Relaxed structures: Ga3BN2P2

One point defect at a time was put into Ga3BN2P2: B vacancy; N vacancy (next to 4 Ga); Ga vacancy (site 2 of 3). The perfect cell has 32 atoms. Its lattice was held, and the atoms relaxed.

Ga3BN2P2 (P3m1), relaxed in r2SCAN+D4:
{"group": "P3m1", "cell": {"a": 3.328, "c": 11.236}, "sites": [["B", "1a", 0, 0, 0.2718], ["Ga", "1a", 0, 0, 0.772], ["Ga", "1c", "2/3", "1/3", 0.4681], ["Ga", "1c", "2/3", "1/3", 0.9983], ["N", "1a", 0, 0, 0.4128], ["N", "1a", 0, 0, 0.944], ["P", "1c", "2/3", "1/3", 0.2079], ["P", "1c", "2/3", "1/3", 0.675]]}

A neutral B vacancy in Ga3BN2P2 (P3m1), 32-atom cell, relaxed in r2SCAN (doubtful: the result may have an error that comes from the set-up or the analysis):
{"group": "P3m1", "cell": {"a": 6.682, "c": 11.269}, "sites": [["B", "3d", 0.0017, 0.5008, 0.2746], ["Ga", "1a", 0, 0, 0.7724], ["Ga", "1b", "1/3", "2/3", 0.4666], ["Ga", "1b", "1/3", "2/3", 0.9986], ["Ga", "3d", 0.3229, 0.1614, 0.4629], ["Ga", "3d", 0.3354, 0.1677, 0.998], ["Ga", "3d", 0.5003, 0.0006, 0.7736], ["N", "1a", 0, 0, 0.4316], ["N", "1a", 0, 0, 0.9447], ["N", "3d", 0.001, 0.5005, 0.4125], ["N", "3d", 0.0025, 0.5013, 0.944], ["P", "1b", "1/3", "2/3", 0.2075], ["P", "1b", "1/3", "2/3", 0.6743], ["P", "3d", 0.3357, 0.1678, 0.6747], ["P", "3d", 0.355, 0.1775, 0.2039]]}

A neutral B vacancy in Ga3BN2P2 (P3m1), 32-atom cell, relaxed in PBEsol (doubtful: the result may have an error that comes from the set-up or the analysis):
{"group": "P3m1", "cell": {"a": 6.653, "c": 11.287}, "sites": [["B", "3d", 0.0013, 0.5007, 0.2735], ["Ga", "1a", 0, 0, 0.7737], ["Ga", "1b", "1/3", "2/3", 0.4656], ["Ga", "1b", "1/3", "2/3", 0.9997], ["Ga", "3d", 0.324, 0.162, 0.4614], ["Ga", "3d", 0.3353, 0.1676, 0.9995], ["Ga", "3d", 0.5005, 0.001, 0.7751], ["N", "1a", 0, 0, 0.4302], ["N", "1a", 0, 0, 0.9452], ["N", "3d", 0.0008, 0.5004, 0.4116], ["N", "3d", 0.0024, 0.5012, 0.9449], ["P", "1b", "1/3", "2/3", 0.208], ["P", "1b", "1/3", "2/3", 0.6734], ["P", "3d", 0.3358, 0.1679, 0.6732], ["P", "3d", 0.3505, 0.1753, 0.2051]]}

A neutral B vacancy in Ga3BN2P2 (P3m1), 32-atom cell, relaxed in r2SCAN+D4 (doubtful: the result may have an error that comes from the set-up or the analysis):
{"group": "P3m1", "cell": {"a": 6.656, "c": 11.236}, "sites": [["B", "3d", 0.0016, 0.5008, 0.274], ["Ga", "1a", 0, 0, 0.7726], ["Ga", "1b", "1/3", "2/3", 0.4662], ["Ga", "1b", "1/3", "2/3", 0.999], ["Ga", "3d", 0.3233, 0.1616, 0.4622], ["Ga", "3d", 0.3351, 0.1676, 0.9986], ["Ga", "3d", 0.5004, 0.0008, 0.7741], ["N", "1a", 0, 0, 0.4319], ["N", "1a", 0, 0, 0.9446], ["N", "3d", 0.001, 0.5005, 0.4125], ["N", "3d", 0.0024, 0.5012, 0.9443], ["P", "1b", "1/3", "2/3", 0.2075], ["P", "1b", "1/3", "2/3", 0.674], ["P", "3d", 0.3358, 0.1679, 0.6741], ["P", "3d", 0.3519, 0.176, 0.2043]]}

A neutral N vacancy (next to 4 Ga) in Ga3BN2P2 (P3m1), 32-atom cell, relaxed in r2SCAN:
{"group": "P3m1", "cell": {"a": 6.682, "c": 11.269}, "sites": [["B", "1a", 0, 0, 0.2694], ["B", "3d", 0.5002, 0.0005, 0.2701], ["Ga", "1a", 0, 0, 0.8317], ["Ga", "1b", "1/3", "2/3", 0.4658], ["Ga", "1b", "1/3", "2/3", 0.995], ["Ga", "3d", 0.3313, 0.1656, 0.4696], ["Ga", "3d", 0.3426, 0.1713, 0.9914], ["Ga", "3d", 0.5025, 0.005, 0.7668], ["N", "1a", 0, 0, 0.4099], ["N", "3d", 0.0018, 0.5009, 0.9392], ["N", "3d", 0.5003, 0.0006, 0.4116], ["P", "1b", "1/3", "2/3", 0.2059], ["P", "1b", "1/3", "2/3", 0.672], ["P", "3d", 0.3037, 0.1518, 0.6819], ["P", "3d", 0.3333, 0.1666, 0.2045]]}

A neutral N vacancy (next to 4 Ga) in Ga3BN2P2 (P3m1), 32-atom cell, relaxed in PBEsol:
{"group": "P3m1", "cell": {"a": 6.653, "c": 11.287}, "sites": [["B", "1a", 0, 0, 0.2689], ["B", "3d", 0.5001, 0.0001, 0.2695], ["Ga", "1a", 0, 0, 0.8436], ["Ga", "1b", "1/3", "2/3", 0.465], ["Ga", "1b", "1/3", "2/3", 0.9941], ["Ga", "3d", 0.332, 0.166, 0.4681], ["Ga", "3d", 0.3431, 0.1715, 0.9934], ["Ga", "3d", 0.5054, 0.0108, 0.7667], ["N", "1a", 0, 0, 0.4087], ["N", "3d", 0.0002, 0.5001, 0.4106], ["N", "3d", 0.0009, 0.5005, 0.9389], ["P", "1b", "1/3", "2/3", 0.2055], ["P", "1b", "1/3", "2/3", 0.6719], ["P", "3d", 0.289, 0.1445, 0.6801], ["P", "3d", 0.3336, 0.1668, 0.2052]]}

A neutral N vacancy (next to 4 Ga) in Ga3BN2P2 (P3m1), 32-atom cell, relaxed in r2SCAN+D4:
{"group": "P3m1", "cell": {"a": 6.656, "c": 11.236}, "sites": [["B", "1a", 0, 0, 0.2692], ["B", "3d", 0.5003, 0.0005, 0.2698], ["Ga", "1a", 0, 0, 0.8336], ["Ga", "1b", "1/3", "2/3", 0.4658], ["Ga", "1b", "1/3", "2/3", 0.9949], ["Ga", "3d", 0.3313, 0.1657, 0.4697], ["Ga", "3d", 0.3419, 0.1709, 0.9914], ["Ga", "3d", 0.5027, 0.0053, 0.7669], ["N", "1a", 0, 0, 0.4099], ["N", "3d", 0.0018, 0.5009, 0.9392], ["N", "3d", 0.5003, 0.0007, 0.4118], ["P", "1b", "1/3", "2/3", 0.2057], ["P", "1b", "1/3", "2/3", 0.6717], ["P", "3d", 0.3023, 0.1512, 0.6818], ["P", "3d", 0.3332, 0.1666, 0.2043]]}

A neutral Ga vacancy (site 2 of 3) in Ga3BN2P2 (P3m1), 32-atom cell, relaxed in r2SCAN (doubtful: the result may have an error that comes from the set-up or the analysis):
{"group": "P3m1", "cell": {"a": 6.682, "c": 11.269}, "sites": [["B", "1a", 0, 0, 0.2718], ["B", "3d", 0.5013, 0.0026, 0.2737], ["Ga", "1b", "1/3", "2/3", 0.4652], ["Ga", "1b", "1/3", "2/3", 0.9937], ["Ga", "3d", 0.3218, 0.1609, 0.9944], ["Ga", "3d", 0.3308, 0.1654, 0.4713], ["Ga", "3d", 0.5048, 0.0095, 0.77], ["N", "1a", 0, 0, 0.4106], ["N", "1a", 0, 0, 0.9499], ["N", "3d", 0.5003, 0.0007, 0.4144], ["N", "3d", 0.5005, 0.001, 0.9408], ["P", "1b", "1/3", "2/3", 0.207], ["P", "1b", "1/3", "2/3", 0.6726], ["P", "3d", 0.2596, 0.1298, 0.6803], ["P", "3d", 0.3354, 0.1677, 0.2071]]}

A neutral Ga vacancy (site 2 of 3) in Ga3BN2P2 (P3m1), 32-atom cell, relaxed in PBEsol (doubtful: the result may have an error that comes from the set-up or the analysis):
{"group": "P3m1", "cell": {"a": 6.653, "c": 11.287}, "sites": [["B", "1a", 0, 0, 0.2713], ["B", "3d", 0.5012, 0.0024, 0.2732], ["Ga", "1b", "1/3", "2/3", 0.4646], ["Ga", "1b", "1/3", "2/3", 0.9942], ["Ga", "3d", 0.322, 0.161, 0.9951], ["Ga", "3d", 0.3307, 0.1653, 0.4714], ["Ga", "3d", 0.5064, 0.0127, 0.7705], ["N", "1a", 0, 0, 0.41], ["N", "1a", 0, 0, 0.9478], ["N", "3d", 0.5005, 0.0009, 0.4138], ["N", "3d", 0.5007, 0.0014, 0.9413], ["P", "1b", "1/3", "2/3", 0.2074], ["P", "1b", "1/3", "2/3", 0.672], ["P", "3d", 0.2535, 0.1268, 0.6804], ["P", "3d", 0.3351, 0.1675, 0.2075]]}

A neutral Ga vacancy (site 2 of 3) in Ga3BN2P2 (P3m1), 32-atom cell, relaxed in r2SCAN+D4 (doubtful: the result may have an error that comes from the set-up or the analysis):
{"group": "P3m1", "cell": {"a": 6.656, "c": 11.236}, "sites": [["B", "1a", 0, 0, 0.2718], ["B", "3d", 0.5013, 0.0026, 0.2737], ["Ga", "1b", "1/3", "2/3", 0.4653], ["Ga", "1b", "1/3", "2/3", 0.9936], ["Ga", "3d", 0.3216, 0.1608, 0.9942], ["Ga", "3d", 0.331, 0.1655, 0.4717], ["Ga", "3d", 0.5052, 0.0105, 0.7699], ["N", "1a", 0, 0, 0.4108], ["N", "1a", 0, 0, 0.9487], ["N", "3d", 0.5004, 0.0008, 0.4146], ["N", "3d", 0.5005, 0.0011, 0.9409], ["P", "1b", "1/3", "2/3", 0.2068], ["P", "1b", "1/3", "2/3", 0.6724], ["P", "3d", 0.259, 0.1295, 0.6805], ["P", "3d", 0.3354, 0.1677, 0.2069]]}
